Relaxed structures: In8As7Sb

One point defect at a time was put into In8As7Sb: As-on-In antisite (site 1 of 4); As-on-In antisite (site 2 of 4); In vacancy (site 4 of 4). The perfect cell has 32 atoms. Its lattice was held, and the atoms relaxed.

In8As7Sb (R3), relaxed in r2SCAN:
{"group": "R3", "cell": {"a": 10.674, "c": 13.034}, "sites": [["As", "3a", 0, 0, 0.14], ["As", "9b", 0.0169, 0.7596, 0.6183], ["As", "9b", 0.0988, 0.4081, 0.0482], ["In", "3a", 0, 0, 0.3414], ["In", "3a", 0, 0, 0.6528], ["In", "9b", 0.0401, 0.7693, 0.1119], ["In", "9b", 0.0945, 0.3804, 0.555], ["Sb", "3a", 0, 0, 0.8657]]}

A neutral As-on-In antisite (site 1 of 4) in In8As7Sb (R3), 32-atom cell, relaxed in r2SCAN:
32
Lattice="5.337 -3.0813 8.6895 -5.337 -3.0813 8.6895 0 -6.1626 -8.6895" pbc="T T T"
As -0.032 -6.146 -6.873
In 0.031 -6.193 -4.248
As 1.376 -8.326 -0.661
As -2.685 -6.319 -0.643
As 1.146 -3.751 -0.648
In -0.043 -6.093 -0.161
In 2.626 -9.585 1.412
In 1.638 -2.092 1.399
In -4.353 -6.723 1.45
Sb 0.011 -6.19 2.609
In -0.966 -8.847 2.914
In 2.794 -5.687 2.922
In -1.753 -3.985 2.92
As 1.278 -9.995 3.737
As -3.89 -5.29 3.707
As 2.612 -3.16 3.684
As -2.69 -9.044 4.962
As 3.803 -7.104 4.98
As -0.835 -2.554 5.082
In 1.595 -8.276 5.814
In -2.737 -6.563 5.799
As 1.207 -3.725 5.875
As -0.089 -6.152 6.119
In -1.799 -10.117 7.246
In 4.273 -5.696 7.213
In -2.474 -2.65 7.255
In -0.002 -6.17 8.752
As -1.161 -8.532 9.323
As 2.631 -5.937 9.333
As -1.483 -3.998 9.333
In -0.047 -6.16 12.823
Sb 0.019 -6.146 15.604

A neutral As-on-In antisite (site 1 of 4) in In8As7Sb (R3), 32-atom cell, relaxed in PBEsol:
32
Lattice="5.2991 -3.0594 8.6256 -5.2991 -3.0594 8.6256 0 -6.1189 -8.6256" pbc="T T T"
As -0.039 -6.097 -6.883
In 0.025 -6.161 -4.252
In 3.46 -7.014 -1.419
As 1.286 -8.308 -0.64
As -2.672 -6.212 -0.62
As 1.182 -3.744 -0.63
In -0.048 -6.039 -0.118
In 2.599 -9.529 1.385
In -4.354 -6.659 1.423
In 1.642 -2.057 1.375
Sb 0.013 -6.148 2.661
In -0.9 -8.82 2.912
In 2.78 -5.598 2.907
In -1.779 -3.963 2.916
As 1.356 -9.973 3.743
As -3.919 -5.279 3.691
As 2.578 -3.069 3.687
As -2.665 -9.03 4.907
As 3.81 -7.038 4.921
As -0.831 -2.539 5.04
In -2.723 -6.543 5.736
In 1.594 -8.199 5.76
As 1.215 -3.721 5.838
As -0.085 -6.084 5.998
In 4.267 -5.669 7.161
In -2.443 -2.586 7.205
In 0.001 -6.127 8.645
As -1.199 -8.445 9.227
As 2.613 -5.932 9.25
As -1.43 -3.951 9.253
In -0.059 -6.114 12.758
Sb 0.024 -6.096 15.547

A neutral As-on-In antisite (site 2 of 4) in In8As7Sb (R3), 32-atom cell, relaxed in r2SCAN:
{"group": "R3", "cell": {"a": 10.674, "c": 26.069}, "sites": [["As", "3a", 0, 0, 0.0724], ["As", "3a", 0, 0, 0.3153], ["As", "3a", 0, 0, 0.5663], ["As", "9b", 0.0223, 0.7658, 0.6902], ["As", "9b", 0.0259, 0.7649, 0.1908], ["As", "9b", 0.0908, 0.409, 0.9796], ["As", "9b", 0.0931, 0.4095, 0.4771], ["In", "3a", 0, 0, 0.1728], ["In", "3a", 0, 0, 0.668], ["In", "3a", 0, 0, 0.8286], ["In", "9b", 0.0451, 0.616, 0.6115], ["In", "9b", 0.0478, 0.6167, 0.1097], ["In", "9b", 0.1, 0.394, 0.2246], ["In", "9b", 0.108, 0.3968, 0.7245], ["Sb", "3a", 0, 0, 0.4176], ["Sb", "3a", 0, 0, 0.935]]}

A neutral As-on-In antisite (site 2 of 4) in In8As7Sb (R3), 32-atom cell, relaxed in PBEsol:
{"group": "R3", "cell": {"a": 10.598, "c": 25.877}, "sites": [["As", "3a", 0, 0, 0.0708], ["As", "3a", 0, 0, 0.3146], ["As", "3a", 0, 0, 0.5628], ["As", "9b", 0.0168, 0.7632, 0.6892], ["As", "9b", 0.0216, 0.7623, 0.1902], ["As", "9b", 0.0878, 0.4142, 0.9808], ["As", "9b", 0.0898, 0.4133, 0.4781], ["In", "3a", 0, 0, 0.1722], ["In", "3a", 0, 0, 0.6656], ["In", "3a", 0, 0, 0.8306], ["In", "9b", 0.0422, 0.6104, 0.612], ["In", "9b", 0.046, 0.6117, 0.1101], ["In", "9b", 0.101, 0.3927, 0.2245], ["In", "9b", 0.1101, 0.3952, 0.7243], ["Sb", "3a", 0, 0, 0.4181], ["Sb", "3a", 0, 0, 0.938]]}

A neutral In vacancy (site 4 of 4) in In8As7Sb (R3), 32-atom cell, relaxed in r2SCAN:
{"group": "R3", "cell": {"a": 10.674, "c": 26.069}, "sites": [["As", "3a", 0, 0, 0.0517], ["As", "3a", 0, 0, 0.5699], ["As", "9b", 0.0108, 0.7754, 0.1868], ["As", "9b", 0.0108, 0.7574, 0.6914], ["As", "9b", 0.088, 0.4099, 0.4792], ["As", "9b", 0.096, 0.4066, 0.9763], ["In", "3a", 0, 0, 0.3276], ["In", "3a", 0, 0, 0.6706], ["In", "3a", 0, 0, 0.8204], ["In", "9b", 0.041, 0.7504, 0.9398], ["In", "9b", 0.0479, 0.7625, 0.4495], ["In", "9b", 0.1045, 0.3871, 0.7226], ["In", "9b", 0.1125, 0.3867, 0.2241], ["Sb", "3a", 0, 0, 0.4341], ["Sb", "3a", 0, 0, 0.9478]]}

A neutral In vacancy (site 4 of 4) in In8As7Sb (R3), 32-atom cell, relaxed in PBEsol:
{"group": "R3", "cell": {"a": 10.598, "c": 25.877}, "sites": [["As", "3a", 0, 0, 0.0518], ["As", "3a", 0, 0, 0.5686], ["As", "9b", 0.0032, 0.7526, 0.6905], ["As", "9b", 0.0038, 0.777, 0.185], ["As", "9b", 0.0827, 0.4128, 0.4801], ["As", "9b", 0.0935, 0.4087, 0.9772], ["In", "3a", 0, 0, 0.33], ["In", "3a", 0, 0, 0.6706], ["In", "3a", 0, 0, 0.82], ["In", "9b", 0.0411, 0.6223, 0.6058], ["In", "9b", 0.0449, 0.6145, 0.1172], ["In", "9b", 0.1079, 0.3858, 0.7221], ["In", "9b", 0.116, 0.385, 0.2239], ["Sb", "3a", 0, 0, 0.4374], ["Sb", "3a", 0, 0, 0.9471]]}
